Computed properties of Ag2CuAsS4 (I-4)

The starting structure is a calculated one from the Alexandria database (agm004786574).

Structure relaxed by r2SCAN in our DFT code. Relaxed separately: the hybrid HSE06 (our DFT code).

Computing times, on virtual CPUs of a shared AMD EPYC server
Method | k-points | One run
r2SCAN (our DFT code) | 7×7×7 | 84 s on 1 CPU
rSCAN (VASP) | 7×7×7 | not given
TASK (VASP) | 7×7×7 | not given
HSE06 (our DFT code) | 3×3×3 | 52 s on 1 CPU
HSE12 (VASP) | 3×3×3 | not given
One run is the wall time to compute the 8-atom cell from scratch, at fixed geometry with those k-points, plus any analysis of its bands, orbitals and charges, which differs between methods. Semilocal runs correct the energies, forces and stresses of HSE06 (our DFT code) and HSE12 (VASP) for a coarse k-mesh, and a single run's time leaves them out.

The formation energy's elemental references include the S8 molecule. For the thermal conductivity, force constants were fitted to randomly displaced supercells, with k-meshes of their own, for the phonons' Boltzmann equation with three-phonon, four-phonon and isotope scattering. The crystal is perfect, ordered and at its 0 K volume, and conduction and scattering by electrons are left out. With r2SCAN or PBEsol, half of about 90 measured crystals came within a fifth and nine in ten within a factor of 2, not counting the softest and most anharmonic, for which no value is given. Heat that tunnels between modes is added, by Wigner's formula. A random alloy can conduct several times less than an ordered one, and tens of times less if its masses differ widely. A learned potential lacks long-range dipole forces, and is typically 10 to 25% from DFT. The HSE06 k-mesh is coarse, which can put its gap about 0.05 eV off.

The crystal is tetragonal (I-4). Its primitive cell in extended XYZ format, in Å:
8
Lattice="-2.8481 2.8481 5.172 2.8481 -2.8481 5.172 2.8481 2.8481 -5.172" pbc="T T T"
S 1.466 -1.165 6.466
S 1.683 1.382 -1.294
S 1.382 4.013 1.294
S 1.165 1.466 3.878
Cu 0 0 5.172
As 0 2.848 2.586
Ag 0 0 0
Ag 2.848 0 2.586

At 0 K, r2SCAN finds no imaginary vibration at the zone centre.

Band gap (eV): r2SCAN gives 0.60, HSE06 gives 1.55
Formation energy (eV/atom): r2SCAN gives −0.214, HSE06 gives −0.217
Volume per atom (Å³): r2SCAN gives 20.98, HSE06 gives 21.33
Mean lattice thermal conductivity at 300 K (W/(m K)): r2SCAN gives 0.539

In r2SCAN the gap is direct; the valence edge is mainly S p and Cu d; the conduction edge is mainly S p, S s and Ag s. The machine-learned potential PET-OMAD-S disagrees on the mean lattice thermal conductivity at 300 K, giving 0.834 W/(m K). Local-orbital PBEsol in the program CP2K disagrees on the band gap, giving 0.00 eV.